K2ThPbSeS3 (Pm)

This crystal was modelled from K2ThSnSe4 (P2/m) by replacing 75% of the Se by S in an ordered pattern, then replacing Sn by Pb.

Method
r2SCAN: meta-GGA DFT (our DFT code), gave the structure
HSE06: hybrid DFT (our DFT code), at the r2SCAN geometry
PBEsol: plane-wave DFT (our DFT code), relaxed for itself

Computing times, on virtual CPUs of a shared AMD EPYC server
Method | k-points | One run
r2SCAN (our DFT code) | 4×6×3 | 82 s on 1 CPU
PBEsol (our DFT code) | 4×6×3 | 48 s on 1 CPU
LAK (VASP) | 4×6×3 | not given
HLE17 (VASP) | 4×6×3 | not given
HSE06 (our DFT code) | 2×3×2 | 55 s on 1 CPU
DD-r2SCANH+SOC (our DFT code) | 2×3×2 | 4.7 min on 2 CPUs
One run is the wall time to compute the 8-atom cell from scratch, at fixed geometry with those k-points, plus any analysis of its bands, orbitals and charges, which differs between methods. One run of DD-r2SCANH+SOC (our DFT code) leaves out the run for its permittivity.

Spin-orbit coupling is left out of the properties listed below, though the crystal holds Pb and Th. The formation energy's elemental references include the S8 molecule.

Properties
Property | r2SCAN | HSE06 | PBEsol
Band gap (eV) | 2.19 | 2.52 | 1.75
Formation energy (eV/atom) | −1.643 | n/a | −1.403
Volume per atom (Å³) | 29.50 | n/a | 28.56
Mean static permittivity | 18.2 | n/a | 17.1
Bulk modulus (GPa) | n/a | n/a | 38
Harmonic-mean electron mass (m_e) | 0.880 | n/a | 0.810

In r2SCAN the gap is indirect; the conduction edge is mainly Th d.

Stability
At 0 K, r2SCAN finds no imaginary vibration at the zone centre.

Structure
Monoclinic, Pm (No. 6), with a = 7.458 Å, b = 4.296 Å, c = 7.764 Å, β = 108.4°
K 1a (0.007, 0, 0.001), 1b (0.494, 1/2, 0.991)
S 1a (0.217, 0, 0.709), 1b (0.243, 1/2, 0.297), 1b (0.764, 1/2, 0.712)
Se 1a (0.768, 0, 0.281)
Pb 1a (0.502, 0, 0.503)
Th 1b (0.005, 1/2, 0.506)

Th has 4 S at 2.75 to 2.83 and 2 Se at 2.97 Å; Pb has 5 S at 2.99 to 3.03 and 1 Se at 3.02 Å.